Crystal record: Ba4Co4Si3Ge (I4mm)

Ba4Co4Si3Ge was modelled from BaCoSi (P4/nmm) by replacing 25% of the Si by Ge in an ordered pattern.

PBEsol: plane-wave DFT (VASP), gave the structure
SevenNet-l3i5: machine-learned potential, relaxed for itself

Computing times, on virtual CPUs of a shared Intel Xeon server
Method | k-points | One run
PBEsol (VASP) | 6×6×6 | 1.8 min on 8 CPUs
SevenNet-l3i5 | n/a | under 1 s on 1 CPU
One run is the wall time to compute the 12-atom cell from scratch, at fixed geometry with those k-points, plus any analysis of its bands, orbitals and charges, which differs between methods.

The properties listed below are for a state with no moment on Co. The density of states is a broadened average over interpolated bands, and can be 20% or more from the value at the Fermi level itself.

data_Ba4Co4Si3Ge
_symmetry_space_group_name_H-M 'I4mm'
_symmetry_Int_Tables_number 107
_cell_length_a 5.545
_cell_length_b 5.545
_cell_length_c 19.552
_cell_angle_alpha 90
_cell_angle_beta 90
_cell_angle_gamma 90
loop_
_atom_site_label
_atom_site_fract_x
_atom_site_fract_y
_atom_site_fract_z
Ge1 0 0 0.1886
Si1 0 0 0.694
Si2 0 0.5 0.3069
Co1 0.2517 0.2517 0.2511
Ba1 0 0 0.8955
Ba2 0 0 0.3955
Ba3 0 0.5 0.1042

Property | PBEsol | SevenNet-l3i5
Formation energy (eV/atom) | −0.474 | −0.503
Volume per atom (Å³) | 25.05 | 24.75
Bulk modulus (GPa) | n/a | 38
Density of states within 0.4 eV of E_F (states/eV per atom) | 0.75 | n/a

It has no band gap in PBEsol, and the states at the Fermi level are mainly Co d.

At 0 K, SevenNet-l3i5 finds no imaginary vibration in a supercell of 48 atoms.